Relaxed structures: WTi3C4

In WTi3C4, one C atom in 16 (next to 3 Ti and 3 W) was replaced by B or P. All runs used one cell of 32 atoms, in which the atoms and the lattice relaxed.

B substituting for C (next to 3 Ti and 3 W) in WTi3C4 (R-3m), 1 in 16, relaxed in PBEsol (VASP):
{"group": "R3m", "cell": {"a": 6.092, "c": 29.952}, "sites": [["B", "3a", 0, 0, 0.3755], ["C", "3a", 0, 0, 0.1255], ["C", "3a", 0, 0, 0.6243], ["C", "3a", 0, 0, 0.875], ["C", "9b", 0.0005, 0.5002, 0.6247], ["C", "9b", 0.1667, 0.3334, 0.2083], ["C", "9b", 0.1668, 0.3336, 0.7085], ["C", "9b", 0.167, 0.3341, 0.4585], ["Ti", "3a", 0, 0, 0.2494], ["Ti", "3a", 0, 0, 0.4997], ["Ti", "3a", 0, 0, 0.7506], ["Ti", "9b", 0.0009, 0.5004, 0.5001], ["Ti", "9b", 0.0052, 0.5026, 0.7511], ["Ti", "9b", 0.1669, 0.3338, 0.5825], ["W", "3a", 0, 0, 0], ["W", "9b", 0.1676, 0.3352, 0.3329]]}

P substituting for C (next to 3 Ti and 3 W) in WTi3C4 (R-3m), 1 in 16, relaxed in PBEsol (VASP):
{"group": "R3m", "cell": {"a": 6.154, "c": 30.172}, "sites": [["C", "3a", 0, 0, 0.1269], ["C", "3a", 0, 0, 0.6167], ["C", "3a", 0, 0, 0.8747], ["C", "9b", 0.0005, 0.5002, 0.6256], ["C", "9b", 0.0005, 0.5003, 0.1257], ["C", "9b", 0.0025, 0.5013, 0.8748], ["C", "9b", 0.1669, 0.3338, 0.7091], ["P", "3a", 0, 0, 0.3729], ["Ti", "3a", 0, 0, 0.2504], ["Ti", "3a", 0, 0, 0.4998], ["Ti", "3a", 0, 0, 0.7509], ["Ti", "9b", 0.0015, 0.5008, 0.2486], ["Ti", "9b", 0.0023, 0.5011, 0.5015], ["Ti", "9b", 0.0154, 0.5077, 0.7538], ["W", "3a", 0, 0, 0.9995], ["W", "9b", 0.1872, 0.3744, 0.3303]]}
